Relaxed structures: Sc2InGaO6

One point defect at a time was put into Sc2InGaO6: Sc vacancy (site 2 of 2); In vacancy. The perfect cell has 40 atoms. Its lattice was held, and the atoms relaxed.

A neutral Sc vacancy (site 2 of 2) in Sc2InGaO6 (R3), 40-atom cell, spin-polarized, relaxed in PBEsol (VASP):
{"group": "R3", "cell": {"a": 10.545, "c": 14.184}, "sites": [["Ga", "3a", 0, 0, 0.1481], ["Ga", "9b", 0.1616, 0.8272, 0.4798], ["In", "3a", 0, 0, 0.3614], ["In", "9b", 0.1683, 0.3367, 0.6994], ["O", "9b", 0.0164, 0.678, 0.576], ["O", "9b", 0.0227, 0.1799, 0.5803], ["O", "9b", 0.027, 0.3534, 0.0836], ["O", "9b", 0.0293, 0.8543, 0.0813], ["O", "9b", 0.133, 0.4415, 0.5786], ["O", "9b", 0.1493, 0.0049, 0.2445], ["O", "9b", 0.1546, 0.6785, 0.0848], ["O", "9b", 0.1695, 0.1525, 0.7463], ["Sc", "3a", 0, 0, 0.6693], ["Sc", "9b", 0.1629, 0.3351, 0.1904], ["Sc", "9b", 0.165, 0.8287, 0.9766]]}

A neutral In vacancy in Sc2InGaO6 (R3), 40-atom cell, spin-polarized, relaxed in PBEsol (VASP):
{"group": "R3", "cell": {"a": 10.545, "c": 14.184}, "sites": [["Ga", "3a", 0, 0, 0.1608], ["Ga", "9b", 0.1685, 0.3385, 0.4835], ["In", "9b", 0.168, 0.8313, 0.6955], ["O", "9b", 0.0195, 0.6805, 0.5817], ["O", "9b", 0.0235, 0.1821, 0.5781], ["O", "9b", 0.0249, 0.3534, 0.0825], ["O", "9b", 0.0269, 0.8516, 0.0824], ["O", "9b", 0.1278, 0.6752, 0.0848], ["O", "9b", 0.154, 0.1426, 0.7525], ["O", "9b", 0.1571, 0.0058, 0.2353], ["O", "9b", 0.1596, 0.4782, 0.5799], ["Sc", "3a", 0, 0, 0.6448], ["Sc", "3a", 0, 0, 0.8606], ["Sc", "9b", 0.1677, 0.3366, 0.1909], ["Sc", "9b", 0.1712, 0.3479, 0.977]]}
